Relaxed structures: TmZn2

In TmZn2, every Tm atom was replaced by Sc or Y. Each began in the structure of TmZn2, and the atoms and the lattice relaxed within its symmetry.

TmZn2 (Imma), spin-polarized, relaxed in PBEsol:
{"group": "Imma", "cell": {"a": 4.424, "b": 7.022, "c": 7.369}, "sites": [["Tm", "4e", 0, 0.25, 0.9544], ["Zn", "8h", 0, 0.0548, 0.3353]]}

TmZn2 (Imma), spin-polarized, relaxed in r2SCAN (doubtful):
{"group": "Imma", "cell": {"a": 4.431, "b": 7.062, "c": 7.49}, "sites": [["Tm", "4e", 0, 0.25, 0.9666], ["Zn", "8h", 0, 0.0456, 0.3341]]}

TmZn2 (Imma), spin-polarized, relaxed in HSEsol (doubtful):
{"group": "Imma", "cell": {"a": 4.401, "b": 6.911, "c": 7.482}, "sites": [["Tm", "4e", 0, 0.25, 0.9713], ["Zn", "8h", 0, 0.0431, 0.3344]]}

ScZn2 (P6/mmm), relaxed in PBEsol:
{"group": "P6/mmm", "cell": {"a": 4.294, "c": 3.131}, "sites": [["Sc", "1b", 0, 0, 0.5], ["Zn", "2c", "1/3", "2/3", 0]]}

YZn2 (Imma), relaxed in r2SCAN:
{"group": "Imma", "cell": {"a": 4.431, "b": 7.104, "c": 7.516}, "sites": [["Y", "4e", 0, 0.25, 0.9707], ["Zn", "8h", 0, 0.0436, 0.334]]}

YZn2 (Imma), relaxed in HSE06:
{"group": "Imma", "cell": {"a": 4.485, "b": 7.124, "c": 7.634}, "sites": [["Y", "4e", 0, 0.25, 0.9719], ["Zn", "8h", 0, 0.0428, 0.3344]]}

YZn2 (Imma), relaxed in HSEsol:
{"group": "Imma", "cell": {"a": 4.43, "b": 7.051, "c": 7.515}, "sites": [["Y", "4e", 0, 0.25, 0.9692], ["Zn", "8h", 0, 0.0458, 0.3345]]}

ScZn2 (Imma), held on the lattice of TmZn2, relaxed in PBEsol:
{"group": "Imma", "cell": {"a": 4.424, "b": 7.022, "c": 7.369}, "sites": [["Sc", "4e", 0, 0.25, 0.9764], ["Zn", "8h", 0, 0.0408, 0.3334]]}

ScZn2 (Imma), held on the lattice of TmZn2, relaxed in r2SCAN:
{"group": "Imma", "cell": {"a": 4.431, "b": 7.062, "c": 7.491}, "sites": [["Sc", "4e", 0, 0.25, 0.9808], ["Zn", "8h", 0, 0.037, 0.3336]]}

ScZn2 (Imma), held on the lattice of TmZn2, relaxed in HSE06:
{"group": "Imma", "cell": {"a": 4.458, "b": 6.991, "c": 7.6}, "sites": [["Sc", "4e", 0, 0.25, 0.9838], ["Zn", "8h", 0, 0.0326, 0.3339]]}

ScZn2 (Imma), held on the lattice of TmZn2, relaxed in HSEsol:
{"group": "Imma", "cell": {"a": 4.402, "b": 6.909, "c": 7.481}, "sites": [["Sc", "4e", 0, 0.25, 0.9808], ["Zn", "8h", 0, 0.0362, 0.3341]]}
